Relaxed structures: Ba3La6CoCu2

The Cu and Co atoms of Ba3La6CoCu2 were arranged in different patterns on the sites that they share. All patterns used one cell of 24 atoms with 6 of these sites, and the atoms and the lattice relaxed.

Ba3La6CoCu2 (P-31m), P-31m order with 67% unlike pairs, relaxed in r2SCAN:
{"group": "P-31m", "cell": {"a": 7.405, "c": 9.856}, "sites": [["Ba", "1a", 0, 0, 0], ["Ba", "2c", "1/3", "2/3", 0], ["Co", "1b", 0, 0, 0.5], ["Cu", "2d", "1/3", "2/3", 0.5], ["La", "6k", 0, 0.313, 0.6519]]}

Ba3La6CoCu2 (P-31m), P-31m order with 67% unlike pairs, relaxed in PBEsol:
{"group": "P-31m", "cell": {"a": 7.251, "c": 9.505}, "sites": [["Ba", "1a", 0, 0, 0], ["Ba", "2c", "1/3", "2/3", 0], ["Co", "1b", 0, 0, 0.5], ["Cu", "2d", "1/3", "2/3", 0.5], ["La", "6k", 0, 0.3141, 0.6563]]}

Ba3La6CoCu2 (P-31m), P-31m order with 67% unlike pairs, relaxed in r2SCAN+rVV10:
{"group": "P-31m", "cell": {"a": 7.344, "c": 9.706}, "sites": [["Ba", "1a", 0, 0, 0], ["Ba", "2c", "1/3", "2/3", 0], ["Co", "1b", 0, 0, 0.5], ["Cu", "2d", "1/3", "2/3", 0.5], ["La", "6k", 0, 0.3135, 0.6544]]}

Ba3La6CoCu2 (P-31c), unstable to distortion according to a learned potential, relaxed in PBEsol:
{"group": "P-31c", "cell": {"a": 7.25, "c": 18.965}, "sites": [["Ba", "2b", 0, 0, 0], ["Ba", "4f", "1/3", "2/3", 0.5088], ["Co", "2c", "1/3", "2/3", 0.25], ["Cu", "2a", 0, 0, 0.25], ["Cu", "2d", "1/3", "2/3", 0.75], ["La", "12i", 0.0219, 0.3539, 0.1714]]}

Ba3La6CoCu2 (P-31c), unstable to distortion according to a learned potential, relaxed in r2SCAN+rVV10:
{"group": "P-31c", "cell": {"a": 7.345, "c": 19.315}, "sites": [["Ba", "2b", 0, 0, 0], ["Ba", "4f", "1/3", "2/3", 0.0132], ["Co", "2d", "1/3", "2/3", 0.75], ["Cu", "2a", 0, 0, 0.25], ["Cu", "2c", "1/3", "2/3", 0.25], ["La", "12i", 0.025, 0.3557, 0.672]]}

Ba3La6CoCu2 (P-31m), P-31m order with 33% unlike pairs, unstable to distortion according to a learned potential, relaxed in r2SCAN:
{"group": "P-31m", "cell": {"a": 7.341, "c": 19.958}, "sites": [["Ba", "2e", 0, 0, 0.2397], ["Ba", "4h", "1/3", "2/3", 0.2512], ["Co", "2c", "1/3", "2/3", 0], ["Cu", "1a", 0, 0, 0], ["Cu", "1b", 0, 0, 0.5], ["Cu", "2d", "1/3", "2/3", 0.5], ["La", "6k", 0, 0.3311, 0.4185], ["La", "6k", 0, 0.3563, 0.9276]]}

Ba3La6CoCu2 (P-31m), P-31m order with 33% unlike pairs, unstable to distortion according to a learned potential, relaxed in PBEsol:
{"group": "P-31m", "cell": {"a": 7.183, "c": 19.207}, "sites": [["Ba", "2e", 0, 0, 0.258], ["Ba", "4h", "1/3", "2/3", 0.2489], ["Co", "2d", "1/3", "2/3", 0.5], ["Cu", "1a", 0, 0, 0], ["Cu", "1b", 0, 0, 0.5], ["Cu", "2c", "1/3", "2/3", 0], ["La", "6k", 0, 0.332, 0.0835], ["La", "6k", 0, 0.3543, 0.5749]]}

Ba3La6CoCu2 (P-31m), P-31m order with 33% unlike pairs, unstable to distortion according to a learned potential, relaxed in r2SCAN+rVV10:
{"group": "P-31m", "cell": {"a": 7.266, "c": 19.705}, "sites": [["Ba", "2e", 0, 0, 0.2377], ["Ba", "4h", "1/3", "2/3", 0.2508], ["Co", "2c", "1/3", "2/3", 0], ["Cu", "1a", 0, 0, 0], ["Cu", "1b", 0, 0, 0.5], ["Cu", "2d", "1/3", "2/3", 0.5], ["La", "6k", 0, 0.3308, 0.5831], ["La", "6k", 0, 0.3562, 0.0736]]}
